KLi2CuO2 (I4mm)

The starting structure is that of KNa2CuO2 (I4mm), with Na replaced by Li.

Method
PBEsol: plane-wave DFT (VASP), gave the structure
MACE-MPA-0: machine-learned potential, relaxed for itself
MS2: meta-GGA DFT (GPAW), at the PBEsol geometry

Computing times, on virtual CPUs of a shared server
Method | k-points | One run
PBEsol (VASP) | 10×10×10 | not given
MS2 (GPAW) | 10×10×10 | 17 min on 2 CPUs
MACE-MPA-0 | n/a | under 1 s on 1 CPU
One run is the wall time to compute the 6-atom cell from scratch, at fixed geometry with those k-points, plus any analysis of its bands, orbitals and charges, which differs between methods.

A machine-learned potential finds that this structure, once disturbed, distorts and gains at least 11 meV per atom.

Structure
The crystal is tetragonal (I4mm). Its primitive cell in extended XYZ format, in Å:
6
Lattice="0 -3.8348 0 -3.8348 0 0 1.9174 -1.9174 -5.2884" pbc="T T T"
Li -1.917 -3.835 -2.409
Li 0 -1.917 -2.409
O -1.917 -1.917 -3.53
O 0 -3.835 -1.863
K 0 -3.835 -4.465
Cu 0 -3.835 -0.079

Stability
At 0 K, MACE-MPA-0 finds it unstable, with imaginary vibration in a supercell of 48 atoms (down to 138i cm⁻¹).

Properties
Property | PBEsol | MACE-MPA-0 | MS2
Band gap (eV) | 2.42 | n/a | 2.94
Formation energy (eV/atom) | −1.342 | −1.399 | n/a
Volume per atom (Å³) | 12.96 | 13.56 | n/a
Bulk modulus (GPa) | n/a | 46 | n/a
Harmonic-mean electron mass (m_e) | 0.899 | n/a | 0.969

In PBEsol the gap is indirect; the valence edge is mainly Cu d and O p.